Relaxed structures: MgGeO3

In MgGeO3, a fraction x of the Ge atoms was replaced by Si. Every composition used one cell of 10 atoms with 2 of these sites, and the atoms and the lattice relaxed.

Mg2SiGeO6 (R3), relaxed in PBE (VASP):
{"group": "R3", "cell": {"a": 4.977, "c": 13.2}, "sites": [["Ge", "3a", 0, 0, 0.1034], ["Mg", "3a", 0, 0, 0.3926], ["Mg", "3a", 0, 0, 0.6071], ["O", "9b", 0.0062, 0.7254, 0.9962], ["O", "9b", 0.0196, 0.3472, 0.5012], ["Si", "3a", 0, 0, 0.9046]]}

MgSiO3 (R32), relaxed in PBE (VASP):
{"group": "R32", "cell": {"a": 4.895, "c": 12.901}, "sites": [["Mg", "6c", 0, 0, 0.393], ["O", "9d", 0, 0.7266, 0], ["O", "9e", 0, 0.3484, 0.5], ["Si", "6c", 0, 0, 0.0983]]}
